Relaxed structures: Ba2ZrTiO6

In Ba2ZrTiO6, every Ti atom was replaced by Nb, Sn or Hf. Each began in the structure of Ba2ZrTiO6, and the atoms and the lattice relaxed within its symmetry.

Ba2ZrTiO6 (P4mm), unstable to distortion according to a learned potential, relaxed in PBE:
{"group": "P4mm", "cell": {"a": 4.14, "c": 8.228}, "sites": [["Ba", "1b", 0.5, 0.5, 0.2778], ["Ba", "1b", 0.5, 0.5, 0.8003], ["O", "1a", 0, 0, 0.2718], ["O", "1a", 0, 0, 0.7957], ["O", "2c", 0, 0.5, 0.0352], ["O", "2c", 0, 0.5, 0.5318], ["Ti", "1a", 0, 0, 0.0399], ["Zr", "1a", 0, 0, 0.5403]]}

Ba2ZrNbO6 (P4/mmm), relaxed in PBE:
{"group": "P4/mmm", "cell": {"a": 4.172, "c": 8.362}, "sites": [["Ba", "2h", 0.5, 0.5, 0.2476], ["Nb", "1a", 0, 0, 0], ["O", "2e", 0, 0.5, 0.5], ["O", "2f", 0, 0.5, 0], ["O", "2g", 0, 0, 0.2441], ["Zr", "1b", 0, 0, 0.5]]}

Ba2ZrSnO6 (P4/mmm), relaxed in PBE:
{"group": "P4/mmm", "cell": {"a": 4.213, "c": 8.355}, "sites": [["Ba", "2h", 0.5, 0.5, 0.2467], ["O", "2e", 0, 0.5, 0.5], ["O", "2f", 0, 0.5, 0], ["O", "2g", 0, 0, 0.2479], ["Sn", "1a", 0, 0, 0], ["Zr", "1b", 0, 0, 0.5]]}

Ba2ZrHfO6 (P4/mmm), held on the lattice of Ba2ZrTiO6, relaxed in PBE:
{"group": "P4/mmm", "cell": {"a": 4.14, "c": 8.229}, "sites": [["Ba", "2h", 0.5, 0.5, 0.2497], ["Hf", "1a", 0, 0, 0], ["O", "2e", 0, 0.5, 0.5], ["O", "2f", 0, 0.5, 0], ["O", "2g", 0, 0, 0.2492], ["Zr", "1b", 0, 0, 0.5]]}
